Relaxed structures: HfTi3Si3Ge

Biaxial strain was applied to HfTi3Si3Ge in the (010) plane. Positive strain is tensile. Indices refer to the conventional cell of the ordered crystal (Pm). The atoms and the rest of the lattice relaxed, so that the only stress is the imposed one.

HfTi3Si3Ge (Pm), -1.6% biaxial strain in the (010) plane, relaxed in PBEsol (GPAW):
{"group": "Pm", "cell": {"a": 4.986, "b": 3.729, "c": 6.506, "beta": 90.53}, "sites": [["Ge", "1a", 0.5447, 0, 0.7839], ["Hf", "1b", 0.569, 0.5, 0.0772], ["Si", "1a", 0.338, 0, 0.3025], ["Si", "1b", 0.0566, 0.5, 0.212], ["Si", "1b", 0.8597, 0.5, 0.7004], ["Ti", "1a", 0.0652, 0, 0.9314], ["Ti", "1a", 0.8296, 0, 0.425], ["Ti", "1b", 0.3313, 0.5, 0.5677]]}

HfTi3Si3Ge (Pm), -0.8% biaxial strain in the (010) plane, relaxed in PBEsol (GPAW):
{"group": "Pm", "cell": {"a": 5.027, "b": 3.707, "c": 6.559, "beta": 90.53}, "sites": [["Ge", "1a", 0.5449, 0, 0.7842], ["Hf", "1b", 0.5702, 0.5, 0.078], ["Si", "1a", 0.338, 0, 0.303], ["Si", "1b", 0.0569, 0.5, 0.2113], ["Si", "1b", 0.8593, 0.5, 0.7002], ["Ti", "1a", 0.0662, 0, 0.931], ["Ti", "1a", 0.8287, 0, 0.4246], ["Ti", "1b", 0.3297, 0.5, 0.5679]]}

HfTi3Si3Ge (Pm), +0.8% biaxial strain in the (010) plane, relaxed in PBEsol (GPAW):
{"group": "Pm", "cell": {"a": 5.108, "b": 3.661, "c": 6.664, "beta": 90.53}, "sites": [["Ge", "1a", 0.5452, 0, 0.7848], ["Hf", "1b", 0.5726, 0.5, 0.0794], ["Si", "1a", 0.3382, 0, 0.3038], ["Si", "1b", 0.0573, 0.5, 0.21], ["Si", "1b", 0.859, 0.5, 0.6998], ["Ti", "1a", 0.0683, 0, 0.9302], ["Ti", "1a", 0.8269, 0, 0.4237], ["Ti", "1b", 0.3265, 0.5, 0.5683]]}

HfTi3Si3Ge (Pm), +1.6% biaxial strain in the (010) plane, relaxed in PBEsol (GPAW):
{"group": "Pm", "cell": {"a": 5.148, "b": 3.638, "c": 6.717, "beta": 90.53}, "sites": [["Ge", "1a", 0.5453, 0, 0.785], ["Hf", "1b", 0.5738, 0.5, 0.0801], ["Si", "1a", 0.3384, 0, 0.3042], ["Si", "1b", 0.0575, 0.5, 0.2094], ["Si", "1b", 0.8589, 0.5, 0.6996], ["Ti", "1a", 0.0693, 0, 0.9298], ["Ti", "1a", 0.826, 0, 0.4233], ["Ti", "1b", 0.3248, 0.5, 0.5686]]}

HfTi3Si3Ge (Pm), +1.6% biaxial strain in the (010) plane, other dimensions held, relaxed in PBEsol (GPAW):
{"group": "Pm", "cell": {"a": 5.148, "b": 3.684, "c": 6.717, "beta": 90.53}, "sites": [["Ge", "1a", 0.5449, 0, 0.7851], ["Hf", "1b", 0.5729, 0.5, 0.0796], ["Si", "1a", 0.3383, 0, 0.3036], ["Si", "1b", 0.0575, 0.5, 0.2098], ["Si", "1b", 0.8589, 0.5, 0.6997], ["Ti", "1a", 0.0681, 0, 0.9304], ["Ti", "1a", 0.8269, 0, 0.4236], ["Ti", "1b", 0.3264, 0.5, 0.568]]}
